Computed properties of Sb3AsAg4Se8 (R-3m)

This crystal was modelled from ScAgSe2 (R-3m) by replacing Sc by Sb, then replacing 25% of the Sb by As in an ordered pattern.

Structure relaxed by r2SCAN in our DFT code. Relaxed separately: PBEsol (our DFT code), the machine-learned potential PET-OMat-S and r2SCAN+D3(BJ) (our DFT code).

Computing times, on virtual CPUs of a shared AMD EPYC server
Method | k-points | One run
r2SCAN (our DFT code) | 5×5×5 | 44 s on 2 CPUs
r2SCAN (VASP) | 5×5×5 | not given
PBEsol (our DFT code) | 5×5×5 | 76 s on 1 CPU
r2SCAN+D3(BJ) (our DFT code) | 5×5×5 | 51 s on 1 CPU
v2-sregTM (VASP) | 5×5×5 | not given
HSE06 (our DFT code) | 5×5×5 | 40 s on 16 CPUs
PET-OMat-S | n/a | under 1 s on 1 CPU
One run is the wall time to compute the 16-atom cell from scratch, at fixed geometry with those k-points, plus any analysis of its bands, orbitals and charges, which differs between methods.

The density of states is a broadened average over interpolated bands, and can be 20% or more from the value at the Fermi level itself.

The crystal is trigonal, R-3m (No. 166, hexagonal axes), with a = 8.102 Å, c = 19.637 Å. Its sites are As 3b (0, 0, 1/2); Sb 9d (0, 1/2, 1/2); Se 18h (0.1720, 0.3440, 0.0837), 6c (0, 0, 0.2519); Ag 9e (0, 1/2, 0), 3a (0, 0, 0).

Property | Method and value
Formation energy (eV/atom) | r2SCAN gives −0.171, PBEsol gives −0.151, PET-OMat-S gives −0.146, r2SCAN+D3(BJ) gives −0.180
Volume per atom (Å³) | r2SCAN gives 23.26, PBEsol gives 22.25, PET-OMat-S gives 23.61, r2SCAN+D3(BJ) gives 22.76
Bulk modulus (GPa) | PET-OMat-S gives 58
Density of states within 0.4 eV of E_F (states/eV per atom) | r2SCAN gives 0.14, PBEsol gives 0.20, r2SCAN+D3(BJ) gives 0.14

It has no band gap in r2SCAN.

At 0 K, PBEsol finds no imaginary vibration at the zone centre, though PET-OMat-S finds it unstable, with imaginary vibration at the zone centre (down to 40i cm⁻¹). Its r2SCAN energy of mixing from SbAgSe2 and AsAgSe2 in the R-3m structure is +8 meV/atom.